Monoclinic PtPd6Ag2 from first principles

The starting structure is a calculated one from the Alexandria database (agm003481014).

How was it computed?
r2SCAN: meta-GGA DFT (VASP), gave the structure
PBEsol: plane-wave DFT (VASP), relaxed for itself
PET-MAD-S 1.6: machine-learned potential, relaxed for itself

Computing times, on virtual CPUs of a shared Intel Xeon server
Method | k-points | One run
r2SCAN (VASP) | 9×9×4 | not given
PBEsol (VASP) | 9×9×4 | not given
TM (VASP) | 9×9×4 | not given
PET-MAD-S 1.6 | n/a | under 1 s on 1 CPU
PBEsol+DMFT (w2dynamics) | 10×10×4 | 16 min on 16 CPUs
One run is the wall time to compute the 9-atom cell from scratch, at fixed geometry with those k-points, plus any analysis of its bands, orbitals and charges, which differs between methods. DMFT's k-points and times are for primitive cells, which can have fewer atoms, and one run covers its bands and all the iterations of its loop.

The density of states is a broadened average over interpolated bands, and can be 20% or more from the value at the Fermi level itself.

What does the calculation predict?
Property | r2SCAN | PBEsol | PET-MAD-S 1.6
Formation energy (eV/atom) | −0.031 | −0.016 | −0.035
Volume per atom (Å³) | 15.47 | 14.99 | 15.46
Bulk modulus (GPa) | n/a | 189 | 155
Density of states at E_F (states/eV per atom) | 1.36 | 1.45 | n/a
Shear modulus (GPa) | n/a | 57 | 46
Debye temperature from elasticity (K) | n/a | 286 | 259
Highest phonon at Γ (cm⁻¹) | n/a | 209 | 198

It has no band gap in r2SCAN, and the states at the Fermi level are mainly Pd d. The hybrid HSE06 in the program VASP has no result, as it failed a test of convergence. Dynamical mean-field theory (PBEsol+DMFT in w2dynamics; U = 5.1 eV and J = 0.7 eV on Pd d) describes the paramagnet at 600 K. Such results depend on U and J. The paramagnet is a Fermi liquid. It has a mass enhancement of 1.1 and no large unscreened d moment.

What is known of its stability?
At 0 K, PBEsol finds no imaginary vibration at the zone centre.

Where are the atoms?
The crystal is monoclinic (C2/m). Its primitive cell in extended XYZ format, in Å:
9
Lattice="4.3907 -1.9779 0.0107 4.3907 1.9779 0.0107 -2.5108 0 8.01" pbc="T T T"
Pd -1.662 0 5.379
Pd 7.932 0 2.652
Pd 2.633 0 0.882
Pd 3.637 0 7.15
Pd 1 0 6.28
Pd 5.27 0 1.751
Ag 1.81 0 3.561
Ag 4.461 0 4.47
Pt 0 0 0